Relaxed structures: CsNiF3

One point defect at a time was put into CsNiF3: Ni vacancy; Cs vacancy. The perfect cell has 30 atoms. Its lattice was held, and the atoms relaxed.

CsNiF3 (P63/mmc), spin-polarized, relaxed in PBEsol (Quantum ESPRESSO):
{"group": "P6_3/mmc", "cell": {"a": 6.159, "c": 5.202}, "sites": [["Cs", "2c", "1/3", "2/3", 0.25], ["F", "6h", 0.1433, 0.2866, 0.75], ["Ni", "2a", 0, 0, 0]]}

A neutral Ni vacancy in CsNiF3 (P63/mmc), 30-atom cell, spin-polarized, relaxed in PBEsol (Quantum ESPRESSO):
{"group": "R-3", "cell": {"a": 10.668, "c": 15.606}, "sites": [["Cs", "18f", 0.001, 0.6835, 0.9218], ["F", "18f", 0.0001, 0.1527, 0.8901], ["F", "18f", 0.0009, 0.1445, 0.2578], ["F", "18f", 0.0019, 0.8593, 0.418], ["Ni", "3b", 0, 0, 0.5], ["Ni", "6c", 0, 0, 0.1706], ["Ni", "6c", 0, 0, 0.335]]}

A neutral Cs vacancy in CsNiF3 (P63/mmc), 30-atom cell, spin-polarized, relaxed in PBEsol (Quantum ESPRESSO):
{"group": "R32", "cell": {"a": 10.668, "c": 15.606}, "sites": [["Cs", "6c", 0, 0, 0.3301], ["Cs", "9e", 0, 0.3394, 0.5], ["F", "9d", 0, 0.5245, 0], ["F", "9e", 0, 0.8107, 0.5], ["F", "18f", 0.0026, 0.8073, 0.1692], ["F", "18f", 0.0044, 0.5274, 0.3344], ["Ni", "18f", 0.0004, 0.664, 0.7496]]}
